Crystal record: BaPt2Cu2Au (Cccm)

This crystal was built from BaPt2Au3 (P6/mmm) by replacing 66.7% of the Au by Cu in an ordered pattern.

The DFT code relaxed the cell in r2SCAN, with the DFT code's soft PAW datasets, plane waves to 500 eV, Gaussian smearing of 0.1 eV. A copy was also relaxed with the hybrid HSE06 and PBEsol.

Computing times, on virtual CPUs of a shared AMD EPYC server
Method | k-points | One run
r2SCAN | 6×6×4 | 2.5 min on 1 CPU
PBEsol | 6×6×4 | 84 s on 1 CPU
r2SCAN+SOC | 6×6×4 | 71 s on 4 CPUs
HSE06 | 6×6×4 | 84 s on 8 CPUs
One run is the wall time to compute the 12-atom cell from scratch, at fixed geometry with those k-points, plus any analysis of its bands, orbitals and charges, which differs between methods.

HSE06 tends to make a metal's bands too wide and its moments too large, so a GGA is often nearer to measurement. The density of states is a broadened average over interpolated bands, and can be 20% or more from the value at the Fermi level itself.

{"space_group": "Cccm (No. 66)", "abc_angstrom": [5.651, 9.467, 8.489], "angles": [90, 90, 90], "sites": [["Ba", "4a", 0, 0, 0.25], ["Pt", "8h", 0, 0.344, 0.25], ["Cu", "4d", 0, 0.5, 0], ["Cu", "4e", 0.25, 0.25, 0], ["Au", "4f", 0.25, 0.75, 0]]}

Property | Method and value
Formation energy (eV/atom) | r2SCAN gives −0.381, HSE06 gives −0.404, PBEsol gives −0.316
Volume per atom (Å³) | r2SCAN gives 18.92, HSE06 gives 19.10, PBEsol gives 18.35
Bulk modulus (GPa) | r2SCAN gives 113, HSE06 gives 104, PBEsol gives 122
Density of states within 0.4 eV of E_F (states/eV per atom) | r2SCAN gives 0.37, HSE06 gives 0.24, PBEsol gives 0.42
Shear modulus (GPa) | r2SCAN gives 40, HSE06 gives 40, PBEsol gives 44
Debye temperature from elasticity (K) | r2SCAN gives 226, HSE06 gives 225, PBEsol gives 234

It has no band gap in r2SCAN. It has none in HSE06 either.

At 0 K, PBEsol finds no imaginary vibration at the zone centre. Its r2SCAN energy of mixing from BaPt2Au3 and BaPt2Cu3 in the P6/mmm structure is −11 meV/atom.